Relaxed structures: LiAg2In

In LiAg2In, one Ag atom in 16 was replaced by Mg or Lu. All runs used one cell of 32 atoms, in which the atoms and the lattice relaxed.

Mg substituting for Ag in LiAg2In (Fm-3m), 1 in 16, relaxed in PBE (VASP):
{"group": "F-43m", "cell": {"a": 13.305}, "sites": [["Ag", "4a", 0, 0, 0], ["Ag", "4b", 0, 0, 0.5], ["Ag", "4c", 0.25, 0.25, 0.25], ["Ag", "24f", 0, 0, 0.2491], ["Ag", "24g", 0.0036, 0.25, 0.75], ["In", "16e", 0.1225, 0.1225, 0.6225], ["In", "16e", 0.1258, 0.1258, 0.1258], ["Li", "16e", 0.1208, 0.1208, 0.8792], ["Li", "16e", 0.1254, 0.1254, 0.3746], ["Mg", "4d", 0.25, 0.25, 0.75]]}

Lu substituting for Ag in LiAg2In (Fm-3m), 1 in 16, relaxed in PBE (VASP):
{"group": "F-43m", "cell": {"a": 13.396}, "sites": [["Ag", "4a", 0, 0, 0], ["Ag", "4b", 0, 0, 0.5], ["Ag", "4c", 0.25, 0.25, 0.25], ["Ag", "24f", 0, 0, 0.2477], ["Ag", "24g", 0.0058, 0.25, 0.75], ["In", "16e", 0.119, 0.119, 0.619], ["In", "16e", 0.1265, 0.1265, 0.1265], ["Li", "16e", 0.1155, 0.1155, 0.8845], ["Li", "16e", 0.1255, 0.1255, 0.3745], ["Lu", "4d", 0.25, 0.25, 0.75]]}
